Relaxed structures: MgSe

Superlattices of MgSe and MgTe were built with (001) interfaces. Each has n planes of Se and then n of Te, and n was varied. Each stands free: its atoms and lattice relaxed, so the two kinds of layer share one in-plane lattice. The two pure crystals are given unstrained, in the same structure.

Mg2TeSe (P4/mmm), 3 + 3 superlattice, relaxed in PBE (VASP):
{"group": "P4/mmm", "cell": {"a": 4.085, "c": 17.177}, "sites": [["Mg", "1a", 0, 0, 0], ["Mg", "1d", 0.5, 0.5, 0.5], ["Mg", "2g", 0, 0, 0.3176], ["Mg", "2h", 0.5, 0.5, 0.1545], ["Se", "1c", 0.5, 0.5, 0], ["Se", "2g", 0, 0, 0.1569], ["Te", "1b", 0, 0, 0.5], ["Te", "2h", 0.5, 0.5, 0.3244]]}

Mg2TeSe (P4/nmm), 4 + 4 superlattice, relaxed in PBE (VASP):
{"group": "P4/nmm", "origin": 2, "cell": {"a": 4.084, "c": 22.92}, "sites": [["Mg", "2c", 0.25, 0.25, 0.0589], ["Mg", "2c", 0.25, 0.25, 0.2949], ["Mg", "2c", 0.25, 0.25, 0.5623], ["Mg", "2c", 0.25, 0.25, 0.8255], ["Se", "2c", 0.25, 0.25, 0.1758], ["Se", "2c", 0.25, 0.25, 0.9419], ["Te", "2c", 0.25, 0.25, 0.4318], ["Te", "2c", 0.25, 0.25, 0.6976]]}
